Li2AuAgSn2 (P-6m2)

The starting structure is that of LiAuSn (P6_3/mmc), with half of the Au replaced by Ag in one ordered arrangement.

The geometry is from LDA (GPAW, 550 eV cutoff) under symmetry constraints. Values from the machine-learned potential PET-OMAD-S and RPBE+D3 (VASP) follow a separate relaxation.

Computing times, on virtual CPUs of a shared server
Method | k-points | One run
LDA (GPAW) | 9×9×6 | 96 s on 2 CPUs
RPBE+D3 (VASP) | 9×9×6 | not given
rSCAN (VASP) | 9×9×6 | not given
PET-OMAD-S | n/a | under 1 s on 1 CPU
One run is the wall time to compute the 6-atom cell from scratch, at fixed geometry with those k-points, plus any analysis of its bands, orbitals and charges, which differs between methods.

A machine-learned potential finds that this structure, once disturbed, distorts and gains at least 11 meV per atom. The density of states is a broadened average over interpolated bands, and can be 20% or more from the value at the Fermi level itself.

{"space_group": "P-6m2 (No. 187)", "abc_angstrom": [4.633, 4.633, 5.939], "angles": [90, 90, 120], "sites": [["Li", "2i", 0.6667, 0.3333, 0.2513], ["Ag", "1a", 0, 0, 0], ["Sn", "1c", 0.3333, 0.6667, 0], ["Sn", "1b", 0, 0, 0.5], ["Au", "1d", 0.3333, 0.6667, 0.5]]}

Method | Formation energy (eV/atom) | Volume per atom (Å³) | Bulk modulus (GPa) | Density of states at E_F (states/eV per atom)
LDA | −0.387 | 18.40 | n/a | 0.27
PET-OMAD-S | −0.358 | 18.98 | 63 | n/a
RPBE+D3 | −0.260 | 19.86 | n/a | 0.28

It has no band gap in LDA.

At 0 K, PET-OMAD-S finds no imaginary vibration in a supercell of 48 atoms.